Relaxed structures: Cu2CdGeS3Te

Films of Cu2CdGeS3Te with (010) faces were cut to different thicknesses. Each has the bulk's composition, and bare surfaces. Indices refer to the conventional cell of the ordered crystal (Cm). The in-plane lattice was held at the bulk's, and all atoms relaxed.

Cu2CdGeS3Te (Cm), relaxed in PBEsol:
{"group": "Cm", "cell": {"a": 7.95, "b": 7.925, "c": 6.63, "beta": 125.5}, "sites": [["Cd", "2a", 0.0124, 0.5, 0.5447], ["Cu", "4b", 0.4978, 0.2776, 0.9991], ["Ge", "2a", 0.0342, 0, 0.5328], ["S", "2a", 0.1218, 0, 0.2617], ["S", "4b", 0.1523, 0.2271, 0.7961], ["Te", "2a", 0.1388, 0.5, 0.2358]]}

The (010) surface of Cu2CdGeS3Te (Cm), 4.0 Å film, relaxed in HSE06:
8
Lattice="6.8728 0.0186 0 -1.9793 6.4196 0 0 0 16.5989" pbc="T T F"
S 3.352 1.51 6.541
Cu 1.766 2.969 7.057
Ge 3.749 0.116 8.299
Cd 4.219 3.327 8.299
S 0.654 4.467 8.299
Te 4.29 6.054 8.299
Cu 1.766 2.969 9.542
S 3.352 1.51 10.058

The (010) surface of Cu2CdGeS3Te (Cm), 4.0 Å film, relaxed in PBEsol:
8
Lattice="6.7783 0.0001 0 -1.9691 6.3304 0 0 0 16.5989" pbc="T T F"
S 3.289 1.493 6.515
Cu 1.739 2.894 7.092
Ge 3.702 0.112 8.299
Cd 4.145 3.298 8.299
S 0.597 4.33 8.299
Te 4.268 6.008 8.299
Cu 1.739 2.894 9.507
S 3.289 1.493 10.084

The (010) surface of Cu2CdGeS3Te (Cm), 4.0 Å film, relaxed in r2SCAN:
8
Lattice="6.8321 0.0165 0 -1.9694 6.3755 0 0 0 16.5989" pbc="T T F"
S 3.31 1.493 6.518
Cu 1.77 2.927 7.089
Ge 3.726 0.124 8.299
Cd 4.191 3.335 8.299
S 0.639 4.393 8.299
Te 4.289 6.064 8.299
Cu 1.77 2.927 9.51
S 3.31 1.493 10.081

The (010) surface of Cu2CdGeS3Te (Cm), 7.9 Å film, relaxed in HSE06:
16
Lattice="6.8728 0.0186 0 -1.9793 6.4196 0 0 0 20.5613" pbc="T T F"
S 2.128 0.802 6.371
Cu 1.861 2.802 7.126
Te 5.789 0.636 7.794
Ge 3.251 0.247 8.138
S 1.348 4.374 8.522
Cd -0.822 3.116 8.827
S 2.232 1.063 10.018
Cu 0.02 0.224 10.151
Cu 2.467 3.443 10.41
S 4.678 4.283 10.543
Cd 1.625 6.335 11.735
S 5.775 1.173 12.039
Ge 5.698 3.466 12.423
Te 1.363 3.837 12.767
Cu 4.308 6.021 13.435
S 4.575 4.022 14.191

The (010) surface of Cu2CdGeS3Te (Cm), 7.9 Å film, relaxed in PBEsol:
16
Lattice="6.7783 0.0001 0 -1.9691 6.3304 0 0 0 20.5613" pbc="T T F"
S 1.996 0.801 6.455
Cu 1.793 2.729 7.314
Te 5.791 0.567 7.725
Ge 3.23 0.282 8.199
S 1.332 4.304 8.659
Cd -0.802 2.996 8.872
Cu 0.035 0.255 10.093
S 2.18 1.095 10.097
Cu 2.44 3.42 10.468
S 4.584 4.26 10.464
Cd 1.603 6.161 11.69
S 5.706 1.139 11.903
Ge 5.635 3.447 12.362
Te 1.417 3.732 12.836
Cu 4.197 5.894 13.248
S 4.401 3.966 14.106

The (010) surface of Cu2CdGeS3Te (Cm), 7.9 Å film, relaxed in r2SCAN:
16
Lattice="6.8321 0.0165 0 -1.9694 6.3755 0 0 0 20.5613" pbc="T T F"
S 2.114 0.834 6.388
Cu 1.857 2.777 7.225
Te 5.786 0.587 7.77
Ge 3.236 0.26 8.162
S 1.332 4.335 8.585
Cd -0.832 3.051 8.832
Cu 0.018 0.242 10.129
S 2.199 1.083 10.05
Cu 2.45 3.438 10.432
S 4.63 4.279 10.511
Cd 1.599 6.247 11.729
S 5.733 1.155 11.976
Ge 5.668 3.456 12.4
Te 1.385 3.766 12.792
Cu 4.288 5.973 13.337
S 4.545 4.03 14.174

The (010) surface of Cu2CdGeS3Te (Cm), 11.9 Å film, relaxed in HSE06:
24
Lattice="6.8728 0.0186 0 -1.9793 6.4196 0 0 0 24.5238" pbc="T T F"
S 2.165 0.722 6.367
Cu 1.894 2.746 6.999
Te 5.784 0.584 7.884
Ge 3.246 0.191 8.17
S 1.292 4.312 8.342
Cd -0.865 3.122 8.761
Cu 2.48 3.271 10.047
S 2.226 0.961 10.058
Cu -0.04 0.24 10.264
S 4.579 4.245 10.488
Cd 3.377 0.297 12.262
S 5.809 1.095 12.262
Ge 5.655 3.357 12.262
Te 1.27 3.934 12.262
S 4.579 4.245 14.036
Cu -0.04 0.24 14.26
S 2.226 0.961 14.465
Cu 2.48 3.271 14.476
Cd -0.865 3.122 15.762
S 1.292 4.312 16.182
Ge 3.246 0.191 16.354
Te 5.784 0.584 16.64
Cu 1.894 2.746 17.525
S 2.165 0.722 18.157

The (010) surface of Cu2CdGeS3Te (Cm), 11.9 Å film, relaxed in PBEsol:
24
Lattice="6.7783 0.0001 0 -1.9691 6.3304 0 0 0 24.5238" pbc="T T F"
S 2.076 0.703 6.436
Cu 1.864 2.661 7.168
Te 5.783 0.525 7.905
Ge 3.222 0.208 8.236
S 1.247 4.232 8.424
Cd -0.882 3.036 8.856
S 2.165 0.975 10.13
Cu 2.446 3.231 10.055
Cu -0.037 0.251 10.297
S 4.457 4.234 10.474
Cd 3.354 0.285 12.262
S 5.781 1.01 12.262
Ge 5.553 3.307 12.262
Te 1.284 3.864 12.262
S 4.457 4.234 14.05
Cu -0.037 0.251 14.227
S 2.165 0.975 14.394
Cu 2.446 3.231 14.469
Cd -0.882 3.036 15.667
S 1.247 4.232 16.099
Ge 3.222 0.208 16.288
Te 5.783 0.525 16.619
Cu 1.864 2.661 17.356
S 2.076 0.703 18.087

The (010) surface of Cu2CdGeS3Te (Cm), 11.9 Å film, relaxed in r2SCAN:
24
Lattice="6.8321 0.0165 0 -1.9694 6.3755 0 0 0 24.5238" pbc="T T F"
S 2.185 0.756 6.366
Cu 1.916 2.722 7.093
Te 5.793 0.542 7.9
Ge 3.24 0.198 8.185
S 1.258 4.272 8.376
Cd -0.904 3.08 8.776
Cu 2.453 3.256 10.044
S 2.194 0.971 10.076
Cu -0.041 0.231 10.283
S 4.51 4.238 10.483
Cd 3.36 0.303 12.262
S 5.809 1.045 12.262
Ge 5.605 3.327 12.262
Te 1.271 3.903 12.262
S 4.51 4.238 14.041
Cu -0.041 0.231 14.241
S 2.194 0.971 14.448
Cu 2.453 3.256 14.48
Cd -0.904 3.08 15.748
S 1.258 4.272 16.148
Ge 3.24 0.198 16.339
Te 5.793 0.542 16.624
Cu 1.916 2.722 17.431
S 2.185 0.756 18.158

The (010) surface of Cu2CdGeS3Te (Cm), 15.8 Å film, relaxed in HSE06:
32
Lattice="6.8728 0.0186 0 -1.9793 6.4196 0 0 0 28.4862" pbc="T T F"
S 2.135 0.704 6.347
Cu 1.864 2.723 7.008
Te 5.773 0.571 7.806
Ge 3.241 0.165 8.135
S 1.282 4.289 8.365
Cd -0.875 3.073 8.791
S 2.215 0.96 10.014
Cu 2.496 3.275 10.077
Cu -0.027 0.205 10.166
S 4.6 4.226 10.524
S 5.78 1.061 12.124
Cd 3.353 0.268 12.192
Ge 5.668 3.313 12.309
Te 1.279 3.908 12.309
Cu -0.006 0.073 13.944
S 4.602 4.173 14.093
S 2.156 0.954 14.393
Cu 2.44 3.292 14.542
Ge 3.222 0.094 16.177
Te 5.705 0.707 16.177
Cd 5.8 3.487 16.294
S 1.354 4.262 16.362
S 2.153 1.007 17.962
Cu 2.42 3.424 18.32
Cu 0.05 0.056 18.409
S 4.662 4.179 18.472
Cd 1.572 6.292 19.695
S 5.708 1.089 20.121
Ge 5.687 3.384 20.352
Te 1.347 3.772 20.68
Cu 4.311 5.942 21.478
S 4.581 3.923 22.139

The (010) surface of Cu2CdGeS3Te (Cm), 15.8 Å film, relaxed in PBEsol:
32
Lattice="6.7783 0.0001 0 -1.9691 6.3304 0 0 0 28.4862" pbc="T T F"
S 2.021 0.678 6.453
Cu 1.81 2.632 7.21
Te 5.766 0.493 7.819
Ge 3.21 0.173 8.227
S 1.244 4.201 8.502
Cd -0.879 2.955 8.905
S 2.15 0.973 10.111
Cu 2.474 3.23 10.137
Cu -0.03 0.219 10.193
S 4.495 4.207 10.52
S 5.741 0.981 12.112
Cd 3.312 0.275 12.24
Ge 5.577 3.263 12.323
Te 1.302 3.852 12.355
Cu 0.013 0.097 13.915
S 4.492 4.159 14.115
S 2.087 0.994 14.371
Cu 2.418 3.262 14.571
Te 5.675 0.686 16.131
Ge 3.173 0.098 16.164
Cd -1.062 3.44 16.247
S 1.367 4.146 16.374
S 2.09 1.041 17.966
Cu 0.069 0.065 18.349
Cu 2.374 3.384 18.293
S 4.555 4.138 18.375
Cd 1.526 6.12 19.581
S 5.618 1.036 19.984
Ge 5.615 3.338 20.259
Te 1.392 3.659 20.667
Cu 4.214 5.798 21.276
S 4.426 3.843 22.033

The (010) surface of Cu2CdGeS3Te (Cm), 15.8 Å film, relaxed in r2SCAN:
32
Lattice="6.8321 0.0165 0 -1.9694 6.3755 0 0 0 28.4862" pbc="T T F"
S 2.142 0.731 6.357
Cu 1.876 2.694 7.107
Te 5.776 0.517 7.813
Ge 3.229 0.167 8.157
S 1.256 4.245 8.415
Cd -0.902 3.015 8.81
S 2.182 0.969 10.04
Cu 2.479 3.257 10.091
Cu -0.031 0.205 10.178
S 4.541 4.219 10.514
S 5.778 1.019 12.116
Cd 3.332 0.286 12.209
Ge 5.626 3.291 12.307
Te 1.289 3.886 12.323
Cu -0.003 0.078 13.938
S 4.545 4.165 14.096
S 2.113 0.969 14.39
Cu 2.428 3.274 14.548
Ge 3.195 0.095 16.179
Te 5.69 0.707 16.163
Cd -1.068 3.466 16.277
S 1.377 4.199 16.37
S 2.11 1.023 17.972
Cu 2.401 3.401 18.309
Cu 0.048 0.061 18.396
S 4.613 4.165 18.447
Cd 1.53 6.211 19.676
S 5.656 1.065 20.071
Ge 5.66 3.363 20.329
Te 1.375 3.697 20.673
Cu 4.307 5.89 21.379
S 4.573 3.927 22.129
